CuAuAl2S4 (I-4)

This crystal was derived from CuAlS2 (I-42d) by replacing 50% of the Cu by Au in an ordered pattern.

We optimised the atoms and lattice with plane-wave HSE06 in our DFT code, keeping the symmetry. For comparison we relaxed it with r2SCAN (our DFT code) and PBEsol+U (VASP; U = 5.2 eV on Cu d).

Computing times, on virtual CPUs of a shared AMD EPYC server
Method | k-points | One run
HSE06 (our DFT code) | 6×6×6 | 63 s on 4 CPUs
HSE06 (VASP) | 3×3×3 | not given
r2SCAN (our DFT code) | 6×6×6 | 49 s on 1 CPU
PBEsol+U (VASP) | 6×6×6 | not given
MVS (VASP) | 6×6×6 | not given
mBJ (VASP) | 6×6×6 | not given
RS-DDH (VASP) | 4×4×4 | not given
One run is the wall time to compute the 8-atom cell from scratch, at fixed geometry with those k-points, plus any analysis of its bands, orbitals and charges, which differs between methods. One run of RS-DDH (VASP) leaves out the run for its permittivity. Semilocal runs correct the energies, forces and stresses of HSE06 (VASP) for a coarse k-mesh, and a single run's time leaves them out.

The formation energy's elemental references include the S8 molecule.

Property | HSE06 | r2SCAN | PBEsol+U
Band gap (eV) | 2.52 | 1.69 | 1.60
Formation energy (eV/atom) | −0.849 | −0.858 | n/a
Volume per atom (Å³) | 19.76 | 19.55 | 19.21
Harmonic-mean electron mass (m_e) | n/a | 0.219 | 0.194
Harmonic-mean hole mass (m_e) | n/a | 0.98 | 0.79

In HSE06 the gap is direct; the valence edge is mainly Cu d and S p; the conduction edge is mainly S s and Au s. mBJ in the program VASP disagrees on the harmonic-mean hole mass, giving 1.89 m_e. MVS in the program VASP disagrees on the harmonic-mean hole mass, giving 1.23 m_e.

At 0 K, HSE06 finds no imaginary vibration at the zone centre, though PBEsol in our DFT code finds a vibration that is very soft or unstable.

The crystal is tetragonal (I-4). Its primitive cell in POSCAR format:
CuAuAl2S4
1.0
-2.7366 2.7366 5.2772
2.7366 -2.7366 5.2772
2.7366 2.7366 -5.2772
Al S Au Cu
2 4 1 1
Direct
0.25 0.75 0.5
0.5 0.5 0
0.6054 0.6438 0.487
0.3562 0.8432 0.9616
0.1568 0.1184 0.513
0.8816 0.3946 0.0384
0.75 0.25 0.5
0 0 0

Al has 4 S at 2.26 to 2.27 Å; Cu has 4 S at 2.35 Å; Au has 4 S at 2.50 Å.